Relaxed structures: CoNiSi4

The Co and Ni atoms of CoNiSi4 were arranged in different patterns on the sites that they share. All patterns used one cell of 24 atoms with 8 of these sites, and the atoms and the lattice relaxed.

CoNiSi4 (Imma), relaxed in PBE:
{"group": "Imma", "cell": {"a": 7.611, "b": 10.768, "c": 7.615}, "sites": [["Co", "4b", 0, 0, 0.5], ["Co", "4c", 0.25, 0.25, 0.25], ["Ni", "4a", 0, 0, 0], ["Ni", "4d", 0.25, 0.25, 0.75], ["Si", "8h", 0, 0.123, 0.7478], ["Si", "8h", 0, 0.1269, 0.2522], ["Si", "16j", 0.2478, 0.125, 0.4961]]}

CoNiSi4 (Fd-3m), relaxed in PBE:
{"group": "Fd-3m", "origin": 2, "cell": {"a": 10.767}, "sites": [["Co", "16c", 0, 0, 0], ["Ni", "16d", 0, 0, 0.5], ["Si", "8a", 0.125, 0.125, 0.125], ["Si", "8b", 0.125, 0.125, 0.625], ["Si", "48f", 0.1211, 0.375, 0.375]]}
